Relaxed structures: MgZnGe2O6

A uniaxial stress strained MgZnGe2O6 along [0001]. Positive strain is tensile. The atoms and the rest of the lattice relaxed, so that the only stress is the imposed one.

MgZnGe2O6 (R3), -0.8% uniaxial strain along [0001], relaxed in PBEsol (GPAW):
{"group": "R3", "cell": {"a": 4.984, "c": 13.724}, "sites": [["Ge", "3a", 0, 0, 0.1541], ["Ge", "3a", 0, 0, 0.8443], ["Mg", "3a", 0, 0, 0.3594], ["O", "9b", 0.0177, 0.3734, 0.4241], ["O", "9b", 0.0467, 0.6958, 0.9127], ["Zn", "3a", 0, 0, 0.6319]]}

MgZnGe2O6 (R3), +0.8% uniaxial strain along [0001], relaxed in PBEsol (GPAW):
{"group": "R3", "cell": {"a": 4.97, "c": 13.946}, "sites": [["Ge", "3a", 0, 0, 0.1563], ["Ge", "3a", 0, 0, 0.8452], ["Mg", "3a", 0, 0, 0.6411], ["O", "9b", 0.0171, 0.6373, 0.4212], ["O", "9b", 0.0397, 0.3506, 0.9087], ["Zn", "3a", 0, 0, 0.3677]]}

MgZnGe2O6 (R3), +1.6% uniaxial strain along [0001], relaxed in PBEsol (GPAW):
{"group": "R3", "cell": {"a": 4.963, "c": 14.056}, "sites": [["Ge", "3a", 0, 0, 0.1566], ["Ge", "3a", 0, 0, 0.8449], ["Mg", "3a", 0, 0, 0.6413], ["O", "9b", 0.0169, 0.6372, 0.4215], ["O", "9b", 0.0394, 0.3503, 0.9084], ["Zn", "3a", 0, 0, 0.3676]]}

MgZnGe2O6 (R3), +1.6% uniaxial strain along [0001], other dimensions held, relaxed in PBEsol (GPAW):
{"group": "R3", "cell": {"a": 4.978, "c": 14.056}, "sites": [["Ge", "3a", 0, 0, 0.1552], ["Ge", "3a", 0, 0, 0.8433], ["Mg", "3a", 0, 0, 0.359], ["O", "9b", 0.0169, 0.3731, 0.4251], ["O", "9b", 0.0465, 0.6962, 0.9118], ["Zn", "3a", 0, 0, 0.6318]]}
